Relaxed structures: MnZrF6

In MnZrF6, one Zr atom in 4 was replaced by Sc, Nb or In. All runs used one cell of 32 atoms, in which the atoms and the lattice relaxed.

MnZrF6 (Fm-3m), spin-polarized, relaxed in PBEsol (VASP):
{"group": "Fm-3m", "cell": {"a": 8.211}, "sites": [["F", "24e", 0, 0, 0.255], ["Mn", "4a", 0, 0, 0], ["Zr", "4b", 0, 0, 0.5]]}

Sc substituting for Zr in MnZrF6 (Fm-3m), 1 in 4, spin-polarized, relaxed in PBEsol (VASP):
{"group": "Pm-3m", "cell": {"a": 8.114}, "sites": [["F", "6e", 0, 0, 0.253], ["F", "6f", 0.2468, 0.5, 0.5], ["F", "12h", 0, 0.2468, 0.5], ["Mn", "1a", 0, 0, 0], ["Mn", "3c", 0, 0.5, 0.5], ["Sc", "1b", 0.5, 0.5, 0.5], ["Zr", "3d", 0, 0, 0.5]]}

Nb substituting for Zr in MnZrF6 (Fm-3m), 1 in 4, spin-polarized, relaxed in PBEsol (VASP):
{"group": "Pm-3m", "cell": {"a": 8.191}, "sites": [["F", "6e", 0, 0, 0.2548], ["F", "6f", 0.2578, 0.5, 0.5], ["F", "12h", 0, 0.2455, 0.5], ["Mn", "1a", 0, 0, 0], ["Mn", "3c", 0, 0.5, 0.5], ["Nb", "1b", 0.5, 0.5, 0.5], ["Zr", "3d", 0, 0, 0.5]]}

In substituting for Zr in MnZrF6 (Fm-3m), 1 in 4, spin-polarized, relaxed in PBEsol (VASP):
{"group": "Pm-3m", "cell": {"a": 8.145}, "sites": [["F", "6e", 0, 0, 0.2538], ["F", "6f", 0.2414, 0.5, 0.5], ["F", "12h", 0, 0.2465, 0.5], ["In", "1b", 0.5, 0.5, 0.5], ["Mn", "1a", 0, 0, 0], ["Mn", "3c", 0, 0.5, 0.5], ["Zr", "3d", 0, 0, 0.5]]}

In substituting for Zr in MnZrF6 (Fm-3m), 1 in 4, spin-polarized, relaxed in r2SCAN (VASP):
{"group": "Pm-3m", "cell": {"a": 8.153}, "sites": [["F", "6e", 0, 0, 0.2538], ["F", "6f", 0.2425, 0.5, 0.5], ["F", "12h", 0, 0.2468, 0.5], ["In", "1b", 0.5, 0.5, 0.5], ["Mn", "1a", 0, 0, 0], ["Mn", "3c", 0, 0.5, 0.5], ["Zr", "3d", 0, 0, 0.5]]}
